Relaxed structures: BiPd

Films of BiPd with (11-20) faces were cut to different thicknesses. Each has the bulk's composition, and bare surfaces. The in-plane lattice was held at the bulk's, and all atoms relaxed.

The (11-20) surface of BiPd (P63/mmc), 4.3 Å film, relaxed in PBEsol (VASP):
8
Lattice="5.6164 0 0 0 7.3838 0 0 0 15.1315" pbc="T T F"
Bi 4.212 1.828 6.234
Bi 1.404 5.556 6.234
Pd 0 3.692 7.539
Pd 2.808 3.692 7.539
Pd 0 0 7.592
Pd 2.808 0 7.592
Bi 1.404 1.864 8.898
Bi 4.212 5.52 8.898

The (11-20) surface of BiPd (P63/mmc), 6.4 Å film, relaxed in PBEsol (VASP):
12
Lattice="5.6164 0 0 0 7.3838 0 0 0 17.2629" pbc="T T F"
Bi 4.212 1.265 6.516
Bi 1.404 6.119 6.516
Pd 0 3.692 6.712
Pd 2.808 3.692 6.712
Pd 0 0 8.631
Pd 2.808 0 8.631
Bi 1.404 2.376 8.631
Bi 4.212 5.008 8.631
Pd 0 3.692 10.551
Pd 2.808 3.692 10.551
Bi 4.212 1.265 10.747
Bi 1.404 6.119 10.747

The (11-20) surface of BiPd (P63/mmc), 8.5 Å film, relaxed in PBEsol (VASP):
16
Lattice="5.6164 0 0 0 7.3838 0 0 0 19.3944" pbc="T T F"
Bi 4.212 1.31 6.499
Bi 1.404 6.074 6.499
Pd 0 3.692 6.736
Pd 2.808 3.692 6.736
Pd 0 0 8.53
Pd 2.808 0 8.53
Bi 1.404 2.439 8.703
Bi 4.212 4.945 8.703
Bi 4.212 1.253 10.691
Bi 1.404 6.131 10.691
Pd 0 3.692 10.864
Pd 2.808 3.692 10.864
Pd 0 0 12.659
Pd 2.808 0 12.659
Bi 1.404 2.382 12.896
Bi 4.212 5.002 12.896
